Crystal record: Hg2Zn2Se3Te (Cm)

Hg2Zn2Se3Te was built from Cd2Zn2Se3Te (Cm; itself made from CdZnSe2 by substitution) by replacing Cd by Hg.

r2SCAN: meta-GGA DFT (our DFT code), gave the structure
HSE06: hybrid DFT (VASP), at the r2SCAN geometry
PBEsol: plane-wave DFT (our DFT code), relaxed for itself

Computing times, on virtual CPUs of a shared Intel Xeon server
Method | k-points | One run
r2SCAN (our DFT code) | 7×7×4 | 3.9 min on 2 CPUs
PBEsol (our DFT code) | 7×7×4 | 2.7 min on 2 CPUs
r2SCAN+rVV10 (our DFT code) | 7×7×4 | 2.5 min on 2 CPUs
HSE06 (VASP) | 4×4×2 | not given
HSEsol (our DFT code) | 4×4×2 | 4.2 min on 2 CPUs
One run is the wall time to compute the 8-atom cell from scratch, at fixed geometry with those k-points, plus any analysis of its bands, orbitals and charges, which differs between methods. Semilocal runs correct the energies, forces and stresses of HSEsol (our DFT code) for a coarse k-mesh, and a single run's time leaves them out.

Spin-orbit coupling is left out of the properties listed below, though the crystal holds Hg and Te.

{"space_group": "Cm (No. 8)", "abc_angstrom": [14.167, 4.265, 7.371], "angles": [90, 100.1, 90], "sites": [["Zn", "2a", 0.7489, 0, 0.2628], ["Zn", "2a", 0.2468, 0, 0.7341], ["Se", "2a", 0.3027, 0, 0.4332], ["Se", "2a", 0.5745, 0, 0.1986], ["Se", "2a", 0.0712, 0, 0.6844], ["Hg", "2a", 0.4931, 0, 0.5], ["Hg", "2a", 0.0067, 0, 0.0015], ["Te", "2a", 0.8061, 0, 0.9354]]}

Method | Band gap (eV) | Formation energy (eV/atom) | Volume per atom (Å³) | Highest TO phonon at Γ (cm⁻¹)
r2SCAN | 0.23 | −0.479 | 27.40 | 210
HSE06 | 0.73 | n/a | n/a | n/a
PBEsol | 0.00 | −0.370 | 26.81 | 211

The r2SCAN gap is so narrow that the bands may be crossed or inverted. The force field Stillinger-Weber disagrees on the highest TO phonon at Γ, giving 305 cm⁻¹.

At 0 K, r2SCAN finds no imaginary vibration at the zone centre.